Trigonal Fe3Ni4 from first principles

The starting structure is that of Ni (Fm-3m), with 3/7 of the Ni replaced by Fe in one ordered arrangement.

How was it computed?
The DFT code relaxed the cell in PBE, with the DFT code's soft PAW datasets, plane waves to 420 eV, Gaussian smearing of 0.1 eV. That geometry also served for r2SCAN. A copy was also relaxed with the machine-learned potential SevenNet-l3i5.

Computing times, on virtual CPUs of a shared Intel Xeon (Granite Rapids) server
Method | k-points | One run
PBE | 15×15×15 | 2 min on 16 CPUs
r2SCAN | 15×15×15 | 2.6 min on 12 CPUs
SevenNet-l3i5 | n/a | under 1 s on 1 CPU
One run is the wall time to compute the 7-atom cell from scratch, at fixed geometry with those k-points, plus any analysis of its bands, orbitals and charges, which differs between methods.

The density of states is a broadened average over interpolated bands, and can be 20% or more from the value at the Fermi level itself. Bulk Fe3Ni4 was computed with parallel spins. At its relaxed geometry under PBE, the lower of two antiparallel starts ends about 15 meV per magnetic atom higher, and no other order was tried.

Where are the atoms?
{"space_group": "R3m (No. 160, hexagonal axes)", "abc_angstrom": [2.513, 2.513, 43.392], "angles": [90, 90, 120], "sites": [["Fe", "3a", 0, 0, 0.0008], ["Fe", "3a", 0, 0, 0.8557], ["Fe", "3a", 0, 0, 0.5722], ["Ni", "3a", 0, 0, 0.7145], ["Ni", "3a", 0, 0, 0.4283], ["Ni", "3a", 0, 0, 0.1422], ["Ni", "3a", 0, 0, 0.2863]]}

What is known of its stability?
At 0 K, SevenNet-l3i5 finds no imaginary vibration at the zone centre.

What does the calculation predict?
Property | Method and value
Formation energy (eV/atom) | PBE gives 0.015, SevenNet-l3i5 gives 0.022
Bulk modulus (GPa) | SevenNet-l3i5 gives 116
Density of states within 0.4 eV of E_F (states/eV per atom) | PBE gives 1.17, r2SCAN gives 0.92

The force field EAM disagrees on the bulk modulus, giving 148 GPa.